Relaxed structures: BaPbO3

In BaPbO3, a fraction x of the Pb atoms was replaced by Sn. Every composition used one cell of 10 atoms with 2 of these sites, and the atoms and the lattice relaxed.

BaPbO3 (I4/mcm), relaxed in PBE (Quantum ESPRESSO):
{"group": "I4/mcm", "cell": {"a": 6.092, "c": 8.875}, "sites": [["Ba", "4b", 0, 0.5, 0.25], ["O", "4a", 0, 0, 0.25], ["O", "8h", 0.1939, 0.3061, 0.5], ["Pb", "4c", 0, 0, 0]]}

Ba2SnPbO6 (I4/m), relaxed in PBE (Quantum ESPRESSO):
{"group": "I4/m", "cell": {"a": 6.0, "c": 8.658}, "sites": [["Ba", "4d", 0, 0.5, 0.25], ["O", "4e", 0, 0, 0.2436], ["O", "8h", 0.2, 0.7131, 0], ["Pb", "2b", 0, 0, 0.5], ["Sn", "2a", 0, 0, 0]]}
